Relaxed structures: Co2Ge

Films of Co2Ge with (100) faces were cut to different thicknesses. Each has the bulk's composition, and bare surfaces. The in-plane lattice was held at the bulk's, and all atoms relaxed.

The (100) surface of Co2Ge (Pnma), 4.9 Å film, spin-polarized, relaxed in r2SCAN:
12
Lattice="3.8216 0 0 0 7.1454 0 0 0 17.5611" pbc="T T F"
Co 0.955 5.188 6.762
Ge 0.955 2.836 7.125
Ge 2.866 6.542 7.141
Co 0.955 0.55 7.965
Co 2.866 4.132 7.99
Co 2.866 1.792 8.459
Co 0.955 5.354 9.102
Co 0.955 3.013 9.571
Co 2.866 6.596 9.596
Ge 0.955 0.604 10.42
Ge 2.866 4.309 10.436
Co 2.866 1.957 10.799

The (100) surface of Co2Ge (Pnma), 4.9 Å film, spin-polarized, relaxed in PBEsol:
12
Lattice="3.7689 0 0 0 7.1287 0 0 0 17.5611" pbc="T T F"
Co 0.942 5.135 6.903
Ge 2.827 6.501 7.143
Ge 0.942 2.787 7.166
Co 0.942 0.467 7.976
Co 2.827 4.136 8.018
Co 2.827 1.773 8.379
Co 0.942 5.356 9.183
Co 0.942 2.992 9.543
Co 2.827 6.662 9.585
Ge 0.942 0.627 10.418
Ge 2.827 4.342 10.395
Co 2.827 1.993 10.658

The (100) surface of Co2Ge (Pnma), 7.4 Å film, spin-polarized, relaxed in PBEsol:
18
Lattice="3.7689 0 0 0 7.1287 0 0 0 20.036" pbc="T T F"
Co 0.942 5.057 6.895
Ge 0.942 2.714 7.063
Ge 2.827 6.406 7.185
Co 0.942 0.463 7.562
Co 2.827 4.023 7.891
Co 2.827 1.687 8.409
Co 0.942 5.579 9.15
Co 0.942 3.095 9.461
Ge 0.942 0.777 9.852
Ge 2.827 4.341 10.184
Co 2.827 6.659 10.575
Co 2.827 2.014 10.886
Co 0.942 5.252 11.627
Co 0.942 0.458 12.145
Co 2.827 4.027 12.474
Ge 0.942 2.842 12.851
Ge 2.827 6.279 12.973
Co 2.827 1.492 13.141

The (100) surface of Co2Ge (Pnma), 9.9 Å film, spin-polarized, relaxed in r2SCAN:
24
Lattice="3.8216 0 0 0 7.1454 0 0 0 22.5109" pbc="T T F"
Ge 0.955 2.77 6.778
Co 0.955 5.174 6.861
Ge 2.866 6.616 7.048
Co 0.955 0.589 7.523
Co 2.866 4.146 7.683
Co 2.866 1.847 8.397
Co 0.955 5.78 9.136
Co 0.955 3.283 9.232
Ge 0.955 1.013 9.867
Ge 2.866 4.321 10.102
Co 2.866 6.731 10.336
Co 2.866 2.091 11.01
Co 0.955 5.054 11.5
Co 0.955 0.414 12.175
Ge 0.955 2.824 12.409
Ge 2.866 6.133 12.644
Co 2.866 3.863 13.279
Co 2.866 1.366 13.375
Co 0.955 5.298 14.114
Co 0.955 3 14.828
Co 2.866 6.556 14.988
Ge 0.955 0.53 15.463
Co 2.866 1.971 15.65
Ge 2.866 4.375 15.733

The (100) surface of Co2Ge (Pnma), 9.9 Å film, spin-polarized, relaxed in PBEsol:
24
Lattice="3.7689 0 0 0 7.1287 0 0 0 22.5109" pbc="T T F"
Co 0.942 5.027 6.859
Ge 0.942 2.715 7.168
Ge 2.827 6.372 7.234
Co 0.942 0.447 7.51
Co 2.827 4.011 7.96
Co 2.827 1.675 8.473
Co 0.942 5.574 9.058
Co 0.942 3.121 9.601
Ge 0.942 0.779 9.818
Ge 2.827 4.337 10.273
Co 2.827 6.665 10.384
Co 2.827 2.004 10.983
Co 0.942 5.125 11.528
Co 0.942 0.463 12.127
Ge 0.942 2.791 12.237
Ge 2.827 6.35 12.693
Co 2.827 4.008 12.91
Co 2.827 1.555 13.453
Co 0.942 5.454 14.038
Co 0.942 3.118 14.551
Co 2.827 6.682 15.001
Ge 0.942 0.756 15.277
Ge 2.827 4.414 15.343
Co 2.827 2.102 15.652
